CdZrZn2 (P4/mmm)

CdZrZn2 was derived from MgZrZn2 (Pmmm) by replacing Mg by Cd.

How was it computed?
The geometry is from r2SCAN (our DFT code, 500 eV cutoff) under symmetry constraints. Values from the hybrid HSE06 (our DFT code) follow a separate relaxation.

Computing times, on virtual CPUs of a shared AMD EPYC server
Method | k-points | One run
r2SCAN (our DFT code) | 13×13×6 | 31 s on 1 CPU
r2SCAN+SOC (our DFT code) | 13×13×6 | 68 s on 1 CPU
sX-LDA (VASP) | 10×10×6 | not given
HSE06 (our DFT code) | 11×11×5 | 38 s on 4 CPUs
One run is the wall time to compute the 4-atom cell from scratch, at fixed geometry with those k-points, plus any analysis of its bands, orbitals and charges, which differs between methods. sX-LDA (VASP) takes its exact exchange from every second k-point along each axis.

The plasma energy is the unscreened one, from the bands' slopes on the Fermi surface, which was sampled on a fine grid of its own, and not on the k-mesh. It is not the plasmon's energy, which is shifted by transitions between bands. Among metals that have been measured, Drude fits to optical data mostly come within 10% of such values for simple and noble metals. They are up to about 40% lower for transition metals and their compounds, and lower still for strongly correlated ones. The mean over directions is a root mean square. The product ρλ of resistivity and mean free path follows from the Fermi surface alone, which was sampled on a fine grid of its own, and not on the k-mesh. It assumes one mean free path λ for all electrons, and gives neither ρ nor λ by itself. The smaller it is, the less resistivity a thin film's or wire's surfaces add. As a guide to real films it is rough: among metals that have been measured, fits to resistivity against thickness match it for some, and are larger for most, at times tenfold. The mean over directions is a harmonic one. HSE06 tends to make a metal's bands too wide and its moments too large, so a GGA is often nearer to measurement.

Where are the atoms?
The crystal is tetragonal (P4/mmm). Its primitive cell in extended XYZ format, in Å:
4
Lattice="3.0882 0 0 0 3.0882 0 0 0 7.5078" pbc="T T T"
Cd 0 0 0
Zn 1.544 1.544 1.836
Zn 1.544 1.544 5.672
Zr 0 0 3.754

What does the calculation predict?
Formation energy (eV/atom): r2SCAN gives −0.158, HSE06 gives −0.160
Volume per atom (Å³): r2SCAN gives 17.90, HSE06 gives 18.34
Drude plasma energy (mean over directions), in eV: r2SCAN gives 5.59
Resistivity times mean free path, ρλ (mean over directions), in 10⁻¹⁶ Ω m²: r2SCAN gives 11.8

It has no band gap in r2SCAN, and the states at the Fermi level are mainly Zr d. It has none in sX-LDA or HSE06 either.

What is known of its stability?
At 0 K, r2SCAN finds no imaginary vibration at the zone centre, though the machine-learned potential PET-MAD-S 1.6 finds it unstable, with imaginary vibration in a supercell of 64 atoms (down to 32i cm⁻¹).